Crystal record: Sr3Au2In7 (C2/m)

The starting structure is a calculated one from the Alexandria database (agm003352351).

How was it computed?
Our DFT code relaxed the cell in r2SCAN, with our DFT code's soft PAW datasets, plane waves to 500 eV, Gaussian smearing of 0.1 eV. A copy was also relaxed with PBEsol (our DFT code) and the machine-learned potential PET-MAD-S 1.6.

Computing times, on virtual CPUs of a shared AMD EPYC server
Method | k-points | One run
r2SCAN (our DFT code) | 6×6×3 | 1.7 min on 1 CPU
r2SCAN (VASP) | 6×6×3 | not given
PBEsol (our DFT code) | 6×6×3 | 67 s on 1 CPU
r2SCAN+rVV10 (our DFT code) | 6×6×3 | 41 s on 2 CPUs
HSE06 (our DFT code) | 6×6×3 | 2.5 min on 8 CPUs
PET-MAD-S 1.6 | n/a | under 1 s on 1 CPU
One run is the wall time to compute the 12-atom cell from scratch, at fixed geometry with those k-points, plus any analysis of its bands, orbitals and charges, which differs between methods.

The relaxed crystal lies within 0.1 Å of the higher symmetry R-3m. In a test of crystals so near a higher symmetry, about one in twenty had stopped over 1 meV per atom short of its minimum. The density of states is a broadened average over interpolated bands, and can be 20% or more from the value at the Fermi level itself.

Where are the atoms?
{"space_group": "C2/m (No. 12)", "abc_angstrom": [10.728, 6.217, 10.214], "angles": [90, 110.19, 90], "sites": [["Sr", "2a", 0, 0, 0], ["Sr", "4i", 0.1431, 0, 0.4285], ["In", "2d", 0, 0.5, 0.5], ["In", "4i", 0.5821, 0, 0.2337], ["In", "8j", 0.327, 0.2573, 0.2352], ["Au", "4i", 0.3355, 0, 0.0095]]}

What does the calculation predict?
Property | r2SCAN | PBEsol | PET-MAD-S 1.6
Formation energy (eV/atom) | −0.508 | −0.440 | −0.524
Volume per atom (Å³) | 26.64 | 25.87 | 26.68
Bulk modulus (GPa) | n/a | 50 | 47
Density of states within 0.4 eV of E_F (states/eV per atom) | 0.41 | 0.43 | n/a
Highest phonon at Γ (cm⁻¹) | n/a | 184 | 174

It has no band gap in r2SCAN. It has none in HSE06 either.

What is known of its stability?
At 0 K, PBEsol finds no imaginary vibration at the zone centre.